Relaxed structures: Mo2SiGe

Films of Mo2SiGe with (100) faces were cut to different thicknesses. Each has the bulk's composition, and bare surfaces. The in-plane lattice was held at the bulk's, and all atoms relaxed.

Mo2SiGe (P21), relaxed in PBE:
{"group": "P2_1", "cell": {"a": 4.941, "b": 4.935, "c": 4.943, "beta": 90.75}, "sites": [["Ge", "2a", 0.3486, 0.6514, 0.9011], ["Mo", "2a", 0.1304, 0.1373, 0.8797], ["Mo", "2a", 0.3571, 0.8645, 0.3933], ["Si", "2a", 0.1536, 0.3468, 0.4048]]}

The (100) surface of Mo2SiGe (P21), 4.9 Å film, relaxed in PBE:
8
Lattice="4.9423 0 0 0 4.9348 0 0 0 16.5265" pbc="T T F"
Ge 4.21 0.966 6.415
Mo 1.738 1.572 6.729
Si 1.911 3.974 7.482
Mo 4.333 3.358 7.732
Mo 0.739 0.89 8.795
Si 3.161 1.506 9.045
Mo 3.334 4.04 9.798
Ge 0.862 3.433 10.112

The (100) surface of Mo2SiGe (P21), 9.9 Å film, relaxed in PBE:
16
Lattice="4.9423 0 0 0 4.9348 0 0 0 21.466" pbc="T T F"
Ge 4.169 0.789 6.431
Mo 1.687 1.709 6.772
Si 2.189 4.072 7.512
Mo 4.563 3.214 7.586
Mo 0.733 0.674 8.821
Si 3.111 1.745 9.013
Ge 0.544 3.25 9.996
Mo 3.067 4.286 10.087
Mo 2.069 1.819 11.379
Ge 4.592 0.783 11.47
Si 2.026 4.213 12.453
Mo 4.403 3.141 12.645
Mo 0.574 0.746 13.88
Si 2.948 1.605 13.954
Mo 3.45 4.176 14.694
Ge 0.967 3.256 15.035

The (100) surface of Mo2SiGe (P21), 14.8 Å film, relaxed in PBE:
24
Lattice="4.9423 0 0 0 4.9348 0 0 0 26.4054" pbc="T T F"
Ge 4.153 0.826 6.414
Mo 1.677 1.713 6.776
Si 2.186 4.088 7.474
Mo 4.555 3.241 7.611
Mo 0.721 0.659 8.811
Si 3.099 1.747 9.01
Ge 0.57 3.228 10.003
Mo 3.062 4.303 10.077
Mo 2.06 1.771 11.422
Ge 4.589 0.741 11.493
Mo 4.461 3.135 12.544
Si 2.118 4.156 12.466
Mo 0.74 0.668 13.861
Si 3.083 1.689 13.939
Ge 0.612 3.208 14.913
Mo 3.141 4.238 14.984
Mo 2.14 1.836 16.329
Ge 4.631 0.761 16.403
Si 2.103 4.215 17.395
Mo 4.481 3.126 17.594
Mo 0.646 0.773 18.794
Si 3.015 1.621 18.931
Mo 3.525 4.181 19.63
Ge 1.048 3.294 19.991
